Crystal record: Ba5Sn (P4/mmm)

This crystal was derived from Ba5Ga (P4/mmm) by replacing Ga by Sn.

Method
The geometry is from r2SCAN (VASP, 520 eV cutoff) under symmetry constraints. Single-point runs followed with the hybrid HSE06 (VASP). Values from PBEsol (VASP) and the machine-learned potential PET-OMat-S follow a separate relaxation.

Computing times, on virtual CPUs of a shared Intel Xeon server
Method | k-points | One run
r2SCAN (VASP) | 9×9×2 | 2.8 min on 6 CPUs
PBEsol (VASP) | 9×9×2 | 2.9 min on 2 CPUs
TPSS (VASP) | 9×9×2 | 51 min on 2 CPUs
HSE06 (VASP) | 8×8×2 | 9.7 min on 16 CPUs
HSEsol (VASP) | 8×8×2 | 8.2 min on 16 CPUs
PET-OMat-S | n/a | under 1 s on 1 CPU
One run is the wall time to compute the 6-atom cell from scratch, at fixed geometry with those k-points, plus any analysis of its bands, orbitals and charges, which differs between methods. HSE06 (VASP) takes its exact exchange from every second k-point along each axis. HSEsol (VASP) takes its exact exchange from every second k-point along each axis.

HSE06 tends to make a metal's bands too wide and its moments too large, so a GGA is often nearer to measurement. The density of states is a broadened average over interpolated bands, and can be 20% or more from the value at the Fermi level itself.

Structure
data_Ba5Sn
_symmetry_space_group_name_H-M 'P4/mmm'
_symmetry_Int_Tables_number 123
_cell_length_a 4.37
_cell_length_b 4.37
_cell_length_c 17.916
_cell_angle_alpha 90
_cell_angle_beta 90
_cell_angle_gamma 90
loop_
_atom_site_label
_atom_site_fract_x
_atom_site_fract_y
_atom_site_fract_z
Sn1 0.5 0.5 0.5
Ba1 0 0 0
Ba2 0 0 0.3961
Ba3 0.5 0.5 0.1914

Stability
At 0 K, local-orbital PBEsol in the program SIESTA finds almost no stiffness against one strain.

Properties
Property | r2SCAN | HSE06 | PBEsol | PET-OMat-S
Formation energy (eV/atom) | −0.237 | n/a | −0.217 | −0.206
Volume per atom (Å³) | 57.03 | n/a | 51.05 | 55.87
Bulk modulus (GPa) | 11 | n/a | 11 | 10
Density of states at E_F (states/eV per atom) | 1.40 | 0.95 | 1.46 | n/a
Shear modulus (GPa) | 4 | n/a | 6 | 7
Debye temperature from elasticity (K) | 91 | n/a | 102 | 113
Highest phonon at Γ (cm⁻¹) | n/a | n/a | n/a | 89

It has no band gap in r2SCAN, and the states at the Fermi level are mainly Ba d and Sn p. It has none in HSE06 or HSEsol either. Local-orbital PBEsol in the program SIESTA disagrees on the highest TO phonon at Γ, giving 118 cm⁻¹.